Relaxed structures from a DFT study of W on Ta's site in Ta3N5 (Cmcm)

They can include metastable forms and reference structures, such as a clean host or a free molecule. Learned potentials proposed many of the starting structures, and made any amorphous part.

A periodic cell (N50Ta29W, charge +1), relaxed in r2SCAN:
80
Lattice="0 -10.2616 0 0 0 10.2984 -9.6807 -5.1308 0" pbc="T T T"
Ta -7.742 -11.626 0.607
Ta -3.874 -11.633 0.619
Ta -9.676 -6.5 0.627
Ta -5.799 -6.502 0.615
Ta -1.929 -6.493 0.607
N -5.823 -12.226 0.772
N -7.744 -7.093 0.76
N -3.859 -7.094 0.777
N -0.001 -7.126 0.794
N -1.938 -1.963 0.761
N -7.759 -9.777 1.222
N -3.884 -9.783 1.223
N -5.81 -4.651 1.224
N -1.927 -4.646 1.223
N -0.003 -9.756 1.268
N -7.803 -12.744 2.574
Ta -3.89 -8.255 2.571
W -0.022 -8.271 2.573
Ta -7.757 -8.245 2.569
N -5.811 -7.588 2.571
N -1.885 -7.627 2.568
Ta -5.829 -3.125 2.571
Ta -1.953 -3.112 2.571
N -3.885 -2.454 2.572
N -0.006 -2.416 2.573
N -7.756 -9.776 3.925
N -3.871 -9.782 3.924
N -0.001 -9.756 3.88
N -5.8 -4.651 3.924
N -1.916 -4.646 3.924
N -0.004 -7.125 4.347
N -5.824 -12.225 4.368
N -7.746 -7.091 4.38
N -3.859 -7.096 4.363
N -1.939 -1.966 4.383
Ta -7.746 -11.625 4.534
Ta -3.877 -11.633 4.529
Ta -9.678 -6.501 4.524
Ta -5.803 -6.502 4.531
Ta -1.934 -6.49 4.546
Ta -9.679 -14.009 5.772
Ta -7.742 -8.887 5.764
Ta -3.868 -8.897 5.764
Ta -5.806 -3.764 5.763
Ta -1.931 -3.749 5.762
N -7.742 -13.415 5.904
N -9.673 -8.269 5.903
N -5.8 -8.289 5.906
N -1.928 -8.286 5.906
N -3.869 -3.16 5.908
N -7.752 -10.743 6.371
N -3.876 -10.745 6.37
N -9.679 -5.601 6.355
N -5.807 -5.613 6.37
N -1.928 -5.611 6.371
N -9.673 -12.981 7.722
N -5.804 -12.959 7.722
Ta -7.725 -12.277 7.721
Ta -3.858 -12.278 7.724
N -7.738 -7.825 7.723
N -3.86 -7.83 7.723
Ta -9.664 -7.134 7.725
Ta -5.79 -7.147 7.723
Ta -1.926 -7.147 7.725
N -1.924 -2.694 7.721
N -7.751 -10.743 9.072
N -3.867 -10.745 9.072
N -9.676 -5.601 9.089
N -5.799 -5.614 9.072
N -1.919 -5.612 9.072
N -7.743 -13.419 9.541
N -9.677 -8.274 9.54
N -5.801 -8.29 9.541
N -1.929 -8.287 9.544
N -3.871 -3.161 9.54
Ta -9.679 -14.005 9.668
Ta -7.746 -8.883 9.676
Ta -3.872 -8.896 9.679
Ta -5.809 -3.764 9.678
Ta -1.934 -3.753 9.679

A periodic cell (N50Ta29W, charge -1, atomic moments summing to 1.7 μB), relaxed in r2SCAN:
80
Lattice="0 -10.2616 0 0 0 10.2984 -9.6807 -5.1308 0" pbc="T T T"
Ta -7.751 -11.641 0.628
Ta -3.867 -11.633 0.621
Ta -9.667 -6.485 0.627
Ta -5.797 -6.501 0.621
Ta -1.913 -6.505 0.627
N -3.871 -7.099 0.746
N 0 -7.099 0.736
N -5.808 -12.231 0.754
N -7.739 -7.1 0.755
N -1.933 -1.965 0.764
N -9.634 -14.904 1.244
N -7.747 -9.78 1.224
N -3.871 -9.777 1.225
N -5.796 -4.647 1.223
N -1.929 -4.649 1.225
N -7.758 -12.688 2.573
W -0.028 -8.281 2.577
Ta -7.756 -8.242 2.57
Ta -3.864 -8.239 2.571
N -5.802 -7.555 2.571
N -1.927 -7.567 2.572
Ta -5.84 -3.108 2.571
Ta -1.946 -3.106 2.574
N -3.877 -2.421 2.573
N 0.001 -2.443 2.571
N -7.746 -9.775 3.921
N -3.881 -9.777 3.921
N -0.012 -9.78 3.895
N -5.818 -4.649 3.922
N -1.949 -4.649 3.918
N -5.809 -12.229 4.389
N -7.743 -7.098 4.387
N -3.873 -7.099 4.396
N -0.002 -7.083 4.407
N -1.934 -1.969 4.384
Ta -7.755 -11.637 4.518
Ta -3.873 -11.632 4.521
Ta -9.672 -6.487 4.534
Ta -5.803 -6.502 4.524
Ta -1.922 -6.501 4.528
Ta -9.676 -14.019 5.743
Ta -7.743 -8.896 5.762
Ta -3.868 -8.89 5.761
Ta -5.805 -3.761 5.761
Ta -1.933 -3.761 5.758
N -7.741 -13.424 5.907
N -9.678 -8.295 5.909
N -5.806 -8.296 5.913
N -1.934 -8.296 5.912
N -3.868 -3.162 5.908
N -7.734 -10.746 6.372
N -3.866 -10.744 6.372
N -9.679 -5.607 6.381
N -5.797 -5.612 6.372
N -1.931 -5.613 6.373
N -9.677 -12.973 7.721
N -5.802 -12.959 7.722
Ta -7.732 -12.278 7.723
Ta -3.857 -12.273 7.721
N -7.744 -7.828 7.723
N -3.87 -7.829 7.723
Ta -9.674 -7.146 7.722
Ta -5.798 -7.149 7.722
Ta -1.924 -7.15 7.724
N -1.933 -2.705 7.721
N -7.748 -10.746 9.071
N -3.873 -10.743 9.069
N -5.812 -5.613 9.069
N -1.941 -5.613 9.071
N -0.041 -0.481 9.076
N -7.738 -13.427 9.531
N -9.678 -8.29 9.54
N -5.808 -8.296 9.533
N -1.935 -8.293 9.534
N -3.867 -3.161 9.538
Ta -7.75 -8.893 9.68
Ta -3.874 -8.889 9.681
Ta -0.001 -8.887 9.685
Ta -5.81 -3.761 9.678
Ta -1.935 -3.763 9.683

A periodic cell (N50Ta29W, charge -3), relaxed in r2SCAN:
80
Lattice="0 -10.2616 0 0 0 10.2984 -9.6807 -5.1308 0" pbc="T T T"
Ta -7.769 -11.624 0.593
Ta -3.873 -11.615 0.62
Ta -5.801 -6.485 0.624
Ta -1.902 -6.501 0.599
N -5.806 -12.215 0.749
N -3.879 -7.084 0.747
Ta -0.003 -1.275 0.683
N -7.749 -7.069 0.766
N 0 -7.036 0.768
N -1.935 -1.938 0.764
N -7.734 -9.766 1.222
N -3.89 -9.764 1.222
N -5.784 -4.631 1.22
N -1.958 -4.635 1.216
N -0.004 -9.692 1.261
N -7.737 -12.705 2.55
Ta -7.78 -8.23 2.566
Ta -3.879 -8.227 2.58
N -1.95 -7.575 2.55
N -5.817 -7.536 2.566
Ta -5.819 -3.09 2.569
Ta -1.933 -3.103 2.568
N -0.006 -2.484 2.55
N -3.868 -2.402 2.565
W -0.001 -8.224 2.825
N -0.004 -9.868 3.785
N -7.74 -9.778 3.909
N -3.894 -9.782 3.911
N -5.818 -4.65 3.914
N -1.949 -4.65 3.901
N -5.772 -12.257 4.41
Ta -7.765 -11.673 4.425
N -7.759 -7.09 4.391
N -3.909 -7.121 4.41
Ta -1.898 -6.545 4.418
N -1.926 -1.96 4.395
Ta -3.864 -11.631 4.533
Ta -5.819 -6.507 4.53
Ta -0.001 -1.347 4.638
N -9.675 -11.988 4.691
Ta -0.005 -8.866 5.578
Ta -5.798 -3.756 5.748
Ta -7.752 -8.943 5.757
Ta -3.886 -8.883 5.763
Ta -1.946 -3.814 5.754
N -7.736 -13.437 5.896
N -5.821 -8.288 5.915
N -1.943 -8.321 5.878
N -3.862 -3.166 5.925
N -0.002 -3.24 5.935
N -7.617 -10.747 6.379
N -3.872 -10.742 6.373
N -5.794 -5.611 6.373
N -2.054 -5.623 6.37
N -9.662 -5.585 6.457
N -5.799 -12.971 7.72
Ta -7.747 -12.269 7.677
Ta -3.854 -12.276 7.724
N -7.744 -7.811 7.73
N -3.88 -7.848 7.713
N 0.001 -7.763 7.736
Ta -9.672 -7.117 7.708
Ta -5.805 -7.147 7.716
Ta -1.903 -7.135 7.679
N -1.932 -2.679 7.728
N -7.748 -10.724 9.063
N -3.868 -10.726 9.067
N -5.817 -5.599 9.067
N -1.929 -5.596 9.057
N -0.01 -0.457 9.126
N -7.739 -13.407 9.535
N -5.814 -8.275 9.54
N -1.945 -8.268 9.533
N -3.866 -3.146 9.54
N 0 -3.149 9.557
Ta -7.77 -8.869 9.682
Ta -3.878 -8.867 9.675
Ta -0.004 -8.862 9.704
Ta -5.815 -3.742 9.666
Ta -1.923 -3.745 9.679

A periodic cell (N50Ta29W, charge -2, atomic moments summing to 0.9 μB), relaxed in r2SCAN:
80
Lattice="0 -10.2616 0 0 0 10.2984 -9.6807 -5.1308 0" pbc="T T T"
Ta -7.768 -11.633 0.621
Ta -3.875 -11.622 0.627
Ta -5.798 -6.491 0.628
Ta -1.901 -6.502 0.616
Ta -9.675 -6.45 0.661
N -5.816 -12.224 0.756
N -7.742 -7.08 0.758
N -3.868 -7.09 0.755
N -0.001 -7.082 0.758
N -1.941 -1.951 0.762
N -9.647 -14.865 1.233
N -7.745 -9.77 1.228
N -3.878 -9.767 1.226
N -5.793 -4.635 1.227
N -1.94 -4.641 1.226
N -7.755 -12.692 2.59
Ta -7.773 -8.232 2.576
Ta -3.865 -8.225 2.574
N -1.925 -7.586 2.588
N -5.806 -7.536 2.572
Ta -5.834 -3.094 2.575
Ta -1.936 -3.101 2.579
N -0.005 -2.487 2.55
N -3.878 -2.392 2.574
W -0.015 -8.281 2.663
N -0.048 -9.844 3.777
N -7.71 -9.754 3.924
N -3.886 -9.771 3.919
N -5.815 -4.641 3.919
N -1.996 -4.633 3.917
N -5.798 -12.23 4.397
N -7.753 -7.075 4.399
N -3.887 -7.094 4.396
N -0.002 -6.944 4.436
N -1.932 -1.964 4.403
Ta -7.751 -11.615 4.519
Ta -3.874 -11.625 4.526
Ta -5.811 -6.493 4.527
Ta -1.93 -6.482 4.523
Ta -9.677 -6.462 4.624
Ta 0 -8.895 5.599
Ta -7.743 -8.89 5.768
Ta -3.868 -8.882 5.759
Ta -1.941 -3.754 5.764
Ta -5.81 -3.749 5.761
N -7.754 -13.416 5.883
N -5.802 -8.283 5.914
N -1.924 -8.302 5.887
N -3.878 -3.15 5.915
N -0.001 -3.226 5.919
N -7.693 -10.735 6.379
N -3.868 -10.732 6.376
N -5.8 -5.602 6.375
N -1.971 -5.61 6.373
N -9.658 -5.573 6.458
N -5.81 -12.968 7.718
N -9.676 -12.924 7.739
Ta -7.753 -12.272 7.713
Ta -3.866 -12.269 7.724
N -7.739 -7.811 7.725
N -3.867 -7.831 7.72
Ta -9.67 -7.123 7.699
Ta -5.792 -7.141 7.723
Ta -1.901 -7.143 7.711
N -1.94 -2.687 7.719
N -7.755 -10.736 9.073
N -3.888 -10.732 9.069
N -5.801 -5.604 9.071
N -1.928 -5.607 9.072
N -0.032 -0.479 9.104
N -7.739 -13.416 9.534
N -5.809 -8.28 9.54
N -1.94 -8.286 9.534
N 0 -3.161 9.55
N -3.87 -3.148 9.539
Ta -7.767 -8.878 9.688
Ta -3.878 -8.88 9.679
Ta -0.005 -8.888 9.66
Ta -5.813 -3.752 9.678
Ta -1.926 -3.748 9.689

A periodic cell (N50Ta29W, charge -2, atomic moments summing to 2.5 μB), relaxed in r2SCAN:
80
Lattice="0 -10.2616 0 0 0 10.2984 -9.6807 -5.1308 0" pbc="T T T"
Ta -7.759 -11.635 0.615
Ta -3.871 -11.629 0.615
Ta -9.678 -6.472 0.636
Ta -5.801 -6.501 0.623
Ta -1.918 -6.508 0.629
N -9.68 -12.217 0.745
N -3.873 -7.098 0.745
N -5.811 -12.228 0.753
N -7.747 -7.1 0.751
N -1.939 -1.96 0.755
N -9.66 -14.895 1.239
N -7.732 -9.777 1.224
N -3.878 -9.776 1.222
N -5.817 -4.644 1.224
N -1.936 -4.646 1.225
N -7.753 -12.674 2.579
W -0.006 -8.279 2.591
Ta -7.765 -8.236 2.573
Ta -3.861 -8.231 2.57
N -5.804 -7.54 2.569
N -1.929 -7.545 2.564
Ta -5.842 -3.097 2.565
Ta -1.947 -3.105 2.574
N -0.003 -2.462 2.563
N -3.876 -2.416 2.567
N -7.738 -9.774 3.915
N -3.886 -9.775 3.914
N -0.008 -9.794 3.877
N -5.814 -4.643 3.917
N -1.965 -4.643 3.917
N -5.808 -12.229 4.396
N -7.748 -7.095 4.386
N -3.877 -7.099 4.392
N -0.004 -7.053 4.414
N -1.938 -1.963 4.387
Ta -7.754 -11.633 4.514
Ta -3.876 -11.626 4.517
Ta -5.81 -6.497 4.519
Ta -1.926 -6.499 4.518
Ta -0.004 -1.352 4.566
Ta -0.003 -8.892 5.702
Ta -7.747 -8.895 5.756
Ta -3.871 -8.892 5.761
Ta -5.808 -3.761 5.756
Ta -1.938 -3.763 5.759
N -7.748 -13.425 5.896
N -9.68 -8.311 5.91
N -5.808 -8.291 5.904
N -1.935 -8.295 5.901
N -3.872 -3.163 5.906
N -7.727 -10.742 6.374
N -3.866 -10.744 6.372
N -9.669 -5.603 6.399
N -5.809 -5.612 6.374
N -1.943 -5.613 6.37
N -5.808 -12.96 7.717
Ta -7.742 -12.281 7.709
Ta -3.86 -12.277 7.723
N -7.742 -7.839 7.72
N -3.875 -7.838 7.72
N 0 -7.834 7.72
Ta -1.916 -7.151 7.718
Ta -9.67 -7.15 7.723
Ta -5.802 -7.148 7.72
N -1.937 -2.708 7.721
N -7.761 -10.746 9.066
N -3.871 -10.74 9.065
N -5.809 -5.613 9.068
N -1.944 -5.615 9.066
N -0.008 -0.483 9.072
N -7.74 -13.42 9.531
N -5.812 -8.292 9.533
N -1.94 -8.289 9.536
N -3.873 -3.161 9.535
N -0.002 -3.166 9.537
Ta -7.755 -8.893 9.686
Ta -3.878 -8.882 9.679
Ta -0.003 -8.894 9.677
Ta -5.817 -3.761 9.679
Ta -1.94 -3.767 9.685

A periodic cell (N50Ta29W, atomic moments summing to 0.9 μB), relaxed in r2SCAN:
80
Lattice="0 -10.2616 0 0 0 10.2984 -9.6807 -5.1308 0" pbc="T T T"
Ta -7.746 -11.631 0.621
Ta -3.873 -11.633 0.618
Ta -9.676 -6.5 0.623
Ta -5.8 -6.499 0.621
Ta -1.927 -6.499 0.62
N -5.813 -12.226 0.757
N -7.741 -7.1 0.757
N -3.866 -7.096 0.758
N -0.001 -7.122 0.765
N -1.936 -1.968 0.76
N -7.752 -9.778 1.224
N -3.874 -9.779 1.224
N -5.809 -4.646 1.224
N -1.934 -4.645 1.225
N -9.675 -14.903 1.26
N -7.769 -12.708 2.571
W -0.004 -8.282 2.566
Ta -7.746 -8.239 2.572
Ta -3.855 -8.243 2.571
N -5.802 -7.57 2.572
N -1.91 -7.582 2.571
Ta -5.84 -3.109 2.572
Ta -1.95 -3.106 2.573
N -3.88 -2.434 2.573
N 0 -2.421 2.572
N -7.751 -9.778 3.921
N -3.868 -9.779 3.922
N -0.003 -9.774 3.89
N -5.81 -4.646 3.923
N -1.93 -4.647 3.92
N -5.815 -12.226 4.386
N -7.742 -7.102 4.385
N -3.868 -7.098 4.385
N -0.002 -7.125 4.371
N -1.937 -1.971 4.385
Ta -7.75 -11.631 4.527
Ta -3.876 -11.632 4.526
Ta -9.679 -6.497 4.527
Ta -5.801 -6.499 4.526
Ta -1.927 -6.499 4.525
Ta -7.745 -8.892 5.762
Ta -3.87 -8.893 5.76
Ta 0 -8.882 5.759
Ta -5.809 -3.762 5.763
Ta -1.935 -3.76 5.762
N -7.743 -13.42 5.911
N -9.676 -8.283 5.911
N -5.806 -8.291 5.911
N -1.934 -8.29 5.912
N -3.869 -3.161 5.91
N -7.748 -10.746 6.37
N -3.873 -10.744 6.371
N -9.678 -5.606 6.36
N -5.806 -5.613 6.371
N -1.933 -5.616 6.367
N -9.678 -12.98 7.724
N -5.805 -12.954 7.723
Ta -7.728 -12.277 7.723
Ta -3.859 -12.275 7.722
N -7.743 -7.827 7.723
N -3.868 -7.824 7.723
Ta -9.668 -7.138 7.724
Ta -5.796 -7.147 7.722
Ta -1.929 -7.148 7.723
N -1.929 -2.696 7.722
N -7.746 -10.745 9.073
N -3.867 -10.743 9.071
N -5.804 -5.613 9.072
N -1.924 -5.614 9.073
N 0 -0.475 9.086
N -7.743 -13.423 9.536
N -9.678 -8.282 9.539
N -5.806 -8.292 9.536
N -1.936 -8.291 9.536
N -3.869 -3.161 9.536
Ta -7.747 -8.889 9.679
Ta -3.874 -8.893 9.681
Ta -0.002 -8.877 9.678
Ta -5.811 -3.763 9.68
Ta -1.938 -3.76 9.68

A periodic cell (N50Ta29W, charge +1), relaxed in r2SCAN:
80
Lattice="0 -10.2616 0 0 0 10.2984 -9.6807 -5.1308 0" pbc="T T T"
Ta -7.731 -11.627 0.614
Ta -3.871 -11.628 0.612
Ta -9.679 -6.49 0.628
Ta -5.806 -6.498 0.612
Ta -1.948 -6.497 0.616
N -5.807 -12.231 0.758
N -7.749 -7.103 0.762
N -3.877 -7.102 0.759
N -0.002 -7.092 0.756
N -1.934 -1.97 0.762
N -7.733 -9.774 1.227
N -3.862 -9.779 1.221
N -0.001 -9.771 1.236
N -5.823 -4.648 1.22
N -1.954 -4.644 1.226
Ta -0.012 -8.206 2.538
N -7.75 -12.687 2.566
Ta -7.739 -8.241 2.573
Ta -3.879 -8.25 2.577
N -5.809 -7.57 2.578
N -1.943 -7.554 2.568
Ta -5.827 -3.118 2.574
Ta -1.967 -3.111 2.574
N -3.883 -2.44 2.577
N -0.005 -2.392 2.6
N -7.753 -9.772 3.926
N -3.874 -9.787 3.923
N -5.809 -4.655 3.92
N -1.923 -4.64 3.925
N -9.676 -14.884 3.968
N -5.828 -12.245 4.398
N -7.742 -7.098 4.394
N -3.86 -7.113 4.399
N -0.002 -7.098 4.37
N -1.945 -1.964 4.392
Ta -7.763 -11.62 4.525
Ta -3.892 -11.637 4.531
Ta -5.791 -6.504 4.529
Ta -1.919 -6.489 4.521
Ta -0.001 -1.414 4.49
W -0.003 -8.972 5.735
Ta -7.739 -8.884 5.773
Ta -3.86 -8.902 5.769
Ta -5.823 -3.772 5.765
Ta -1.94 -3.754 5.774
N -7.796 -13.467 5.905
N -5.799 -8.31 5.911
N -1.872 -8.338 5.896
N -9.676 -8.223 5.908
N -3.873 -3.179 5.91
N -3.876 -10.753 6.372
N -7.769 -10.747 6.366
N -5.809 -5.623 6.371
N -1.915 -5.617 6.365
N -0.003 -0.414 6.415
N -9.674 -12.978 7.713
N -5.819 -12.963 7.702
Ta -7.746 -12.277 7.721
Ta -3.868 -12.288 7.722
N -7.734 -7.827 7.724
N -3.844 -7.833 7.701
Ta -5.78 -7.156 7.721
Ta -1.899 -7.143 7.723
N -1.931 -2.698 7.723
Ta -9.663 -7.167 7.773
N -7.742 -10.743 9.068
N -3.866 -10.75 9.069
N -9.675 -5.613 9.074
N -5.803 -5.618 9.069
N -1.925 -5.612 9.068
N -7.745 -13.416 9.538
N -9.676 -8.291 9.536
N -5.797 -8.298 9.531
N -1.929 -8.285 9.538
N -3.876 -3.167 9.531
Ta -7.731 -8.895 9.682
Ta -3.864 -8.897 9.676
Ta 0 -8.884 9.674
Ta -5.816 -3.764 9.675
Ta -1.947 -3.761 9.682

A periodic cell (N50Ta29W, charge -1), relaxed in r2SCAN:
80
Lattice="0 -10.2616 0 0 0 10.2984 -9.6807 -5.1308 0" pbc="T T T"
Ta -7.751 -11.625 0.601
Ta -3.882 -11.634 0.613
Ta -5.815 -6.508 0.616
Ta -1.942 -6.505 0.608
N -0.007 -7.082 0.743
Ta -0.015 -1.348 0.652
N -5.816 -12.239 0.751
N -7.757 -7.094 0.768
N -3.883 -7.105 0.759
N -1.952 -1.975 0.762
N -7.745 -9.777 1.225
N -3.88 -9.783 1.22
N -0.029 -9.759 1.218
N -5.822 -4.651 1.22
N -1.958 -4.648 1.221
Ta -9.674 -13.344 2.566
N -7.741 -12.667 2.567
Ta -7.792 -8.234 2.587
Ta -3.894 -8.246 2.576
N -5.818 -7.559 2.579
N -1.952 -7.555 2.567
Ta -5.826 -3.115 2.573
Ta -1.938 -3.112 2.576
N -0.02 -2.473 2.576
N -3.886 -2.426 2.58
N -9.514 -14.906 3.809
N -7.744 -9.788 3.918
N -3.893 -9.795 3.915
N -5.823 -4.659 3.916
N -1.961 -4.646 3.921
N -5.824 -12.256 4.401
N -7.766 -7.097 4.402
N -3.875 -7.12 4.399
N -0.007 -7.062 4.397
N -1.939 -1.952 4.417
Ta -7.761 -11.639 4.535
Ta -3.895 -11.646 4.534
Ta -5.828 -6.51 4.522
Ta -1.938 -6.49 4.496
Ta -0.036 -1.3 4.663
W -0.058 -8.991 5.599
Ta -7.758 -8.904 5.755
Ta -3.885 -8.907 5.762
Ta -5.843 -3.776 5.771
Ta -1.942 -3.772 5.787
N -7.809 -13.463 5.891
N -1.884 -8.392 5.876
N -5.805 -8.308 5.903
N -3.888 -3.178 5.908
N -0.003 -3.233 5.908
N -7.71 -10.755 6.374
N -3.903 -10.755 6.373
N -5.826 -5.628 6.37
N -1.958 -5.648 6.352
N -9.508 -5.577 6.502
N -5.83 -12.986 7.701
Ta -7.774 -12.299 7.701
Ta -3.88 -12.3 7.717
N -3.861 -7.856 7.698
N -7.735 -7.841 7.721
Ta -5.794 -7.163 7.718
Ta -9.644 -7.133 7.702
Ta -1.896 -7.149 7.717
N -1.945 -2.702 7.711
N -0.011 -7.801 7.75
N -3.888 -10.751 9.066
N -7.757 -10.747 9.062
N -5.797 -5.623 9.068
N -1.935 -5.615 9.058
N -0.052 -0.499 9.108
N -7.752 -13.435 9.535
N -5.813 -8.292 9.536
N -1.953 -8.291 9.541
N -3.882 -3.165 9.527
N -0.005 -3.177 9.549
Ta -0.022 -8.906 9.646
Ta -7.771 -8.895 9.682
Ta -3.885 -8.899 9.67
Ta -5.827 -3.769 9.674
Ta -1.935 -3.757 9.674

A periodic cell (N50Ta29W, charge -1, atomic moments summing to 1.7 μB), relaxed in r2SCAN:
80
Lattice="0 -10.2616 0 0 0 10.2984 -9.6807 -5.1308 0" pbc="T T T"
Ta -7.743 -11.632 0.602
Ta -3.873 -11.634 0.613
Ta -5.812 -6.508 0.616
Ta -1.942 -6.505 0.611
Ta -0.005 -1.359 0.633
N -5.811 -12.234 0.76
N -7.755 -7.102 0.758
N -3.883 -7.105 0.754
N -0.004 -7.091 0.75
N -1.944 -1.973 0.76
N -7.746 -9.781 1.223
N -3.881 -9.784 1.222
N -0.001 -9.771 1.224
N -5.818 -4.654 1.223
N -1.945 -4.652 1.222
N -7.747 -12.693 2.57
Ta -7.774 -8.249 2.577
Ta -3.894 -8.25 2.579
Ta -0.017 -8.218 2.553
N -5.817 -7.566 2.571
N -1.95 -7.561 2.561
Ta -5.823 -3.116 2.578
Ta -1.943 -3.118 2.582
N -0.011 -2.454 2.575
N -3.88 -2.434 2.575
N -7.743 -9.783 3.922
N -3.88 -9.788 3.918
N -0.027 -9.784 3.875
N -5.823 -4.658 3.92
N -1.966 -4.655 3.92
N -5.816 -12.246 4.391
N -7.753 -7.099 4.395
N -3.876 -7.114 4.388
N -0.006 -7.062 4.365
N -1.94 -1.975 4.399
Ta -7.756 -11.64 4.523
Ta -3.875 -11.638 4.526
Ta -5.809 -6.505 4.529
Ta -1.934 -6.504 4.528
Ta -9.676 -6.486 4.593
W -0.017 -8.936 5.653
Ta -7.745 -8.9 5.766
Ta -3.855 -8.897 5.775
Ta -5.844 -3.772 5.777
Ta -1.955 -3.769 5.772
N -7.788 -13.454 5.897
N -5.806 -8.308 5.914
N -1.906 -8.335 5.904
N -3.886 -3.175 5.901
N -0.006 -3.2 5.902
N -7.73 -10.758 6.37
N -3.873 -10.753 6.37
N -9.659 -5.599 6.42
N -5.814 -5.625 6.375
N -1.946 -5.632 6.37
N -5.822 -12.974 7.712
Ta -7.765 -12.29 7.706
Ta -3.88 -12.291 7.714
N -7.745 -7.839 7.723
N -3.87 -7.846 7.717
Ta -5.8 -7.163 7.719
Ta -1.902 -7.159 7.716
Ta -9.678 -7.146 7.707
N -1.947 -2.708 7.713
N -0.002 -7.814 7.753
N -3.878 -10.751 9.067
N -7.751 -10.747 9.066
N -5.808 -5.62 9.07
N -1.946 -5.619 9.066
N -0.015 -0.493 9.083
N -7.744 -13.428 9.545
N -5.815 -8.296 9.537
N -1.945 -8.298 9.548
N -3.879 -3.165 9.532
N -0.009 -3.169 9.536
Ta -0.008 -8.902 9.647
Ta -7.763 -8.891 9.676
Ta -3.88 -8.896 9.674
Ta -5.821 -3.769 9.678
Ta -1.942 -3.765 9.677

A periodic cell (N50Ta29W, charge -3), relaxed in r2SCAN:
80
Lattice="0 -10.2616 0 0 0 10.2984 -9.6807 -5.1308 0" pbc="T T T"
Ta -7.745 -11.626 0.604
Ta -3.859 -11.63 0.614
Ta -5.799 -6.511 0.614
Ta -1.921 -6.501 0.617
N -9.675 -12.198 0.743
Ta -9.673 -6.467 0.664
N -5.801 -12.233 0.762
N -7.742 -7.091 0.762
N -3.875 -7.106 0.756
N -1.941 -1.964 0.766
N -9.65 -14.876 1.196
N -7.718 -9.773 1.229
N -3.88 -9.78 1.228
N -5.816 -4.651 1.23
N -1.94 -4.645 1.226
N -7.726 -12.668 2.574
Ta -7.78 -8.237 2.585
Ta -3.885 -8.242 2.591
Ta -0.012 -8.217 2.607
N -5.803 -7.54 2.58
N -1.952 -7.541 2.556
Ta -5.815 -3.106 2.582
Ta -1.92 -3.107 2.603
N -0.003 -2.5 2.559
N -3.873 -2.411 2.582
N -0.047 -9.816 3.738
N -7.71 -9.775 3.92
N -3.882 -9.785 3.916
N -5.804 -4.652 3.919
N -1.997 -4.651 3.917
N -5.808 -12.248 4.406
N -7.756 -7.065 4.407
N -3.869 -7.116 4.407
N 0 -6.981 4.385
N -1.925 -1.953 4.414
Ta -7.745 -11.628 4.536
Ta -3.866 -11.633 4.524
Ta -5.811 -6.498 4.521
Ta -1.935 -6.492 4.544
Ta -9.669 -6.421 4.701
W -0.007 -8.961 5.505
Ta -7.742 -8.9 5.76
Ta -3.844 -8.9 5.798
Ta -5.83 -3.77 5.796
Ta -1.942 -3.762 5.774
N -7.797 -13.473 5.877
N -9.677 -8.388 5.897
N -1.882 -8.359 5.888
N -5.8 -8.293 5.907
N -3.878 -3.169 5.894
N -3.877 -10.753 6.379
N -7.673 -10.749 6.383
N -5.799 -5.618 6.385
N -1.968 -5.624 6.381
N -9.66 -5.554 6.517
N -5.815 -12.982 7.711
Ta -7.766 -12.297 7.689
Ta -3.869 -12.297 7.723
N -3.869 -7.872 7.713
N -7.731 -7.846 7.738
Ta -5.797 -7.165 7.719
Ta -1.883 -7.168 7.703
Ta -9.673 -7.11 7.67
N -1.946 -2.711 7.715
N -9.675 -12.905 7.755
N -7.748 -10.746 9.063
N -3.865 -10.746 9.069
N -5.791 -5.614 9.073
N -1.956 -5.621 9.063
N -0.022 -0.501 9.111
N -7.731 -13.426 9.548
N -5.809 -8.288 9.543
N -1.942 -8.297 9.548
N -3.872 -3.161 9.538
Ta -0.002 -8.904 9.625
N -0.004 -3.185 9.553
Ta -7.771 -8.89 9.667
Ta -3.876 -8.886 9.684
Ta -5.817 -3.763 9.693
Ta -1.921 -3.768 9.68

A periodic cell (N50Ta29W, charge -2, atomic moments summing to 0.8 μB), relaxed in r2SCAN:
80
Lattice="0 -10.2616 0 0 0 10.2984 -9.6807 -5.1308 0" pbc="T T T"
Ta -7.744 -11.626 0.604
Ta -3.865 -11.63 0.615
Ta -5.8 -6.506 0.616
Ta -1.922 -6.5 0.61
N -9.677 -12.202 0.744
Ta -9.675 -6.469 0.658
N -5.805 -12.234 0.762
N -7.743 -7.093 0.764
N -3.873 -7.105 0.757
N -1.94 -1.963 0.768
N -9.647 -14.88 1.205
N -7.731 -9.775 1.228
N -3.878 -9.779 1.225
N -5.807 -4.649 1.227
N -1.942 -4.645 1.225
N -7.732 -12.678 2.578
Ta -7.781 -8.24 2.582
Ta -3.888 -8.242 2.584
Ta -0.013 -8.213 2.596
N -1.949 -7.551 2.565
N -5.807 -7.547 2.58
Ta -5.812 -3.108 2.581
Ta -1.924 -3.109 2.593
N -0.004 -2.494 2.561
N -3.874 -2.414 2.583
N -0.057 -9.806 3.762
N -7.718 -9.772 3.925
N -3.875 -9.785 3.918
N -5.807 -4.655 3.921
N -1.983 -4.649 3.92
N -5.807 -12.246 4.401
N -7.757 -7.072 4.408
N -3.871 -7.114 4.4
N 0 -7 4.389
N -1.925 -1.962 4.414
Ta -7.745 -11.626 4.525
Ta -3.868 -11.635 4.526
Ta -5.81 -6.503 4.527
Ta -1.934 -6.491 4.53
Ta -9.672 -6.429 4.683
W -0.005 -8.963 5.547
Ta -7.742 -8.898 5.769
Ta -3.848 -8.897 5.783
Ta -5.828 -3.766 5.783
Ta -1.939 -3.761 5.777
N -7.796 -13.468 5.881
N -9.678 -8.385 5.902
N -1.882 -8.357 5.891
N -5.796 -8.298 5.91
N -3.881 -3.168 5.902
N -7.69 -10.754 6.375
N -3.875 -10.75 6.375
N -5.803 -5.618 6.379
N -1.963 -5.629 6.371
N -9.653 -5.561 6.513
N -5.816 -12.982 7.708
Ta -7.765 -12.288 7.699
Ta -3.873 -12.292 7.72
N -3.861 -7.859 7.711
N -7.731 -7.835 7.728
Ta -5.791 -7.161 7.719
Ta -1.882 -7.158 7.707
Ta -9.672 -7.119 7.682
N -1.945 -2.703 7.713
N -9.674 -12.908 7.76
N -7.745 -10.744 9.065
N -3.874 -10.746 9.07
N -5.794 -5.615 9.072
N -1.94 -5.616 9.062
N -0.024 -0.499 9.11
N -7.733 -13.426 9.543
N -5.807 -8.288 9.54
N -1.938 -8.295 9.544
N -3.871 -3.158 9.535
Ta 0 -8.907 9.641
N -0.001 -3.18 9.551
Ta -7.767 -8.887 9.675
Ta -3.875 -8.888 9.678
Ta -5.813 -3.763 9.684
Ta -1.923 -3.762 9.682
